C2SiGe3 (Cm)

C2SiGe3 was derived from Sn2SiGe3 (Cm; itself made from Ge by substitution) by replacing Sn by C.

r2SCAN: meta-GGA DFT, gave the structure
PBEsol: plane-wave DFT, relaxed for itself
PET-OMAD-S: machine-learned potential, relaxed for itself

Computing times, on virtual CPUs of a shared AMD EPYC server
Method | k-points | One run
r2SCAN | 10×10×8 | 2.4 min on 1 CPU
PBEsol | 10×10×8 | 94 s on 1 CPU
HSE06 | 8×8×7 | 2.9 min on 4 CPUs
HSE12s | 8×8×7 | 3.4 min on 4 CPUs
PET-OMAD-S | n/a | under 1 s on 1 CPU
One run is the wall time to compute the 6-atom cell from scratch, at fixed geometry with those k-points, plus any analysis of its bands, orbitals and charges, which differs between methods.

The formation energy's elemental references include diamond-cubic C. The density of states is a broadened average over interpolated bands, and can be 20% or more from the value at the Fermi level itself.

The crystal is monoclinic (Cm). Its primitive cell in extended XYZ format, in Å:
6
Lattice="5.8156 -1.6804 -0.0863 5.8156 1.6804 -0.0863 -2.1808 0 4.515" pbc="T T T"
Si 6.368 0 2.572
Ge 4.181 0 3.593
Ge 2.89 0 1.544
Ge 9.749 0 0.105
C 0.146 0 0.265
C 0.838 0 1.649

At 0 K, PET-OMAD-S finds no imaginary vibration in a supercell of 48 atoms. In r2SCAN it is unstable against its elements.

Property | Method and value
Formation energy (eV/atom) | r2SCAN gives 0.439, PBEsol gives 0.412, PET-OMAD-S gives 0.396
Volume per atom (Å³) | r2SCAN gives 14.60, PBEsol gives 14.48, PET-OMAD-S gives 14.47
Bulk modulus (GPa) | PET-OMAD-S gives 121
Density of states at E_F (states/eV per atom) | r2SCAN gives 0.15, PBEsol gives 0.18
Highest phonon at Γ (cm⁻¹) | PBEsol gives 966, PET-OMAD-S gives 958

It has no band gap in r2SCAN. It has none in HSE06 or HSE12s either.